Relaxed structures: Sr2Au4ZnSi3

One point defect at a time was put into Sr2Au4ZnSi3: Sr vacancy; Si-on-Au antisite (site 1 of 3). The perfect cell has 30 atoms. Its lattice was held, and the atoms relaxed.

Sr2Au4ZnSi3 (P-4m2), relaxed in r2SCAN:
{"group": "P-4m2", "cell": {"a": 4.421, "c": 10.282}, "sites": [["Au", "1a", 0, 0, 0], ["Au", "1b", 0.5, 0.5, 0], ["Au", "2g", 0, 0.5, 0.3711], ["Si", "1d", 0, 0, 0.5], ["Si", "2g", 0, 0.5, 0.1298], ["Sr", "2g", 0, 0.5, 0.7513], ["Zn", "1c", 0.5, 0.5, 0.5]]}

Sr2Au4ZnSi3 (P-4m2), relaxed in PBEsol:
{"group": "P-4m2", "cell": {"a": 4.387, "c": 10.214}, "sites": [["Au", "1a", 0, 0, 0], ["Au", "1b", 0.5, 0.5, 0], ["Au", "2g", 0, 0.5, 0.3706], ["Si", "1d", 0, 0, 0.5], ["Si", "2g", 0, 0.5, 0.1299], ["Sr", "2g", 0, 0.5, 0.7506], ["Zn", "1c", 0.5, 0.5, 0.5]]}

Sr2Au4ZnSi3 (P-4m2), relaxed in r2SCAN+D3(BJ):
{"group": "P-4m2", "cell": {"a": 4.388, "c": 10.245}, "sites": [["Au", "1a", 0, 0, 0], ["Au", "1b", 0.5, 0.5, 0], ["Au", "2g", 0, 0.5, 0.3706], ["Si", "1d", 0, 0, 0.5], ["Si", "2g", 0, 0.5, 0.1303], ["Sr", "2g", 0, 0.5, 0.7509], ["Zn", "1c", 0.5, 0.5, 0.5]]}

A neutral Sr vacancy in Sr2Au4ZnSi3 (P-4m2), 30-atom cell, relaxed in r2SCAN:
29
Lattice="-4.4214 -4.4214 0 -4.4214 8.8429 0 0 0 -10.2821" pbc="T T T"
Au -8.827 4.424 -10.258
Au -4.438 4.418 -10.258
Au -6.649 2.215 -10.227
Au -6.615 6.628 -10.227
Si -2.194 -0.004 -8.949
Si -6.632 4.421 -8.93
Si -2.228 4.425 -8.949
Sr -4.416 -2.214 -7.705
Sr -4.427 2.214 -7.705
Au -2.201 0.014 -6.474
Au -6.632 4.421 -6.484
Au -2.22 4.407 -6.474
Zn -6.792 2.208 -5.199
Si -4.425 4.492 -5.18
Zn -6.473 6.635 -5.199
Si -4.417 8.773 -5.18
Si -4.421 0 -5.147
Zn -2.211 2.211 -5.114
Au -4.363 -2.234 -3.886
Au -4.48 2.234 -3.886
Au -4.421 6.632 -3.686
Sr -6.629 -0.005 -2.572
Sr -2.214 0.005 -2.572
Sr -6.632 4.421 -2.565
Si -4.41 -2.211 -1.345
Si -4.433 2.211 -1.345
Si -4.421 6.632 -1.239
Au -4.421 0 -0.011
Au -2.211 2.211 -0.03

A neutral Sr vacancy in Sr2Au4ZnSi3 (P-4m2), 30-atom cell, relaxed in PBEsol:
29
Lattice="-4.3869 -4.3869 0 -4.3863 8.7732 0 0 0 -10.2141" pbc="T T T"
Au -6.589 2.199 -10.169
Au -8.757 4.391 -10.193
Au -4.403 4.382 -10.193
Au -6.57 6.574 -10.169
Si -2.176 -0.005 -8.891
Si -6.58 4.386 -8.87
Si -2.211 4.391 -8.891
Sr -4.384 -2.195 -7.649
Sr -4.39 2.194 -7.649
Au -2.186 0.014 -6.436
Au -6.58 4.386 -6.441
Au -2.201 4.373 -6.436
Zn -6.708 2.189 -5.154
Zn -6.452 6.584 -5.154
Si -4.387 0 -5.11
Zn -2.193 2.193 -5.081
Si -4.388 4.449 -5.143
Si -4.385 8.71 -5.143
Au -4.336 -2.216 -3.842
Au -4.437 2.216 -3.842
Au -4.386 6.58 -3.676
Sr -6.577 -0.006 -2.561
Sr -2.197 0.005 -2.561
Sr -6.58 4.386 -2.557
Si -4.377 -2.193 -1.337
Si -4.397 2.193 -1.337
Si -4.386 6.58 -1.241
Au -4.387 0 -0.008
Au -2.193 2.193 -0.026

A neutral Sr vacancy in Sr2Au4ZnSi3 (P-4m2), 30-atom cell, relaxed in r2SCAN+D3(BJ):
29
Lattice="-4.3885 -4.3885 0 -4.3885 8.777 0 0 0 -10.245" pbc="T T T"
Au -6.597 2.197 -10.187
Au -8.761 4.393 -10.219
Au -4.404 4.384 -10.219
Au -6.568 6.58 -10.187
Si -2.177 -0.003 -8.911
Si -6.583 4.388 -8.892
Si -2.212 4.391 -8.911
Sr -4.383 -2.197 -7.673
Sr -4.394 2.197 -7.673
Au -2.183 0.011 -6.456
Au -6.583 4.388 -6.468
Au -2.205 4.377 -6.456
Zn -6.743 2.193 -5.181
Si -4.393 4.463 -5.162
Zn -6.422 6.584 -5.181
Si -4.384 8.703 -5.162
Si -4.388 0 -5.128
Zn -2.194 2.194 -5.097
Au -4.328 -2.22 -3.868
Au -4.449 2.22 -3.868
Au -4.388 6.583 -3.664
Sr -2.198 0.006 -2.567
Sr -6.583 4.388 -2.557
Sr -2.191 4.382 -2.567
Si -4.376 -2.194 -1.347
Si -4.401 2.194 -1.347
Si -4.388 6.583 -1.236
Au -4.388 0 -0.014
Au -2.194 2.194 -0.031

A neutral Si-on-Au antisite (site 1 of 3) in Sr2Au4ZnSi3 (P-4m2), 30-atom cell, relaxed in r2SCAN:
{"group": "C222", "cell": {"a": 6.253, "b": 18.759, "c": 10.282}, "sites": [["Au", "2b", 0, 0.5, 0], ["Au", "4g", 0, 0.1676, 0], ["Au", "4g", 0, 0.3341, 0], ["Au", "4k", 0.25, 0.25, 0.3726], ["Au", "8l", 0.2472, 0.0821, 0.6306], ["Si", "2a", 0, 0, 0], ["Si", "2d", 0, 0, 0.5], ["Si", "4h", 0, 0.3348, 0.5], ["Si", "4k", 0.25, 0.25, 0.1313], ["Si", "8l", 0.243, 0.0818, 0.8706], ["Sr", "4k", 0.25, 0.25, 0.7509], ["Sr", "8l", 0.2471, 0.4165, 0.2494], ["Zn", "2c", 0, 0.5, 0.5], ["Zn", "4h", 0, 0.1659, 0.5]]}

A neutral Si-on-Au antisite (site 1 of 3) in Sr2Au4ZnSi3 (P-4m2), 30-atom cell, relaxed in PBEsol:
{"group": "C222", "cell": {"a": 6.204, "b": 18.61, "c": 10.214}, "sites": [["Au", "2b", 0, 0.5, 0], ["Au", "4g", 0, 0.1668, 0], ["Au", "4g", 0, 0.3339, 0], ["Au", "4k", 0.25, 0.25, 0.3715], ["Au", "8l", 0.2477, 0.0823, 0.6303], ["Si", "2a", 0, 0, 0], ["Si", "2d", 0, 0, 0.5], ["Si", "4h", 0, 0.3345, 0.5], ["Si", "4k", 0.25, 0.25, 0.131], ["Si", "8l", 0.2454, 0.0822, 0.8698], ["Sr", "4k", 0.25, 0.25, 0.7505], ["Sr", "8l", 0.2484, 0.4168, 0.2498], ["Zn", "2c", 0, 0.5, 0.5], ["Zn", "4h", 0, 0.1663, 0.5]]}

A neutral Si-on-Au antisite (site 1 of 3) in Sr2Au4ZnSi3 (P-4m2), 30-atom cell, relaxed in r2SCAN+D3(BJ):
{"group": "C222", "cell": {"a": 6.206, "b": 18.619, "c": 10.245}, "sites": [["Au", "2b", 0, 0.5, 0], ["Au", "4g", 0, 0.1678, 0], ["Au", "4g", 0, 0.3342, 0], ["Au", "4k", 0.25, 0.25, 0.3725], ["Au", "8l", 0.2474, 0.082, 0.6313], ["Si", "2a", 0, 0, 0], ["Si", "2d", 0, 0, 0.5], ["Si", "4h", 0, 0.3349, 0.5], ["Si", "4k", 0.25, 0.25, 0.132], ["Si", "8l", 0.2431, 0.0819, 0.8704], ["Sr", "4k", 0.25, 0.25, 0.7503], ["Sr", "8l", 0.2474, 0.4165, 0.2494], ["Zn", "2c", 0, 0.5, 0.5], ["Zn", "4h", 0, 0.1656, 0.5]]}
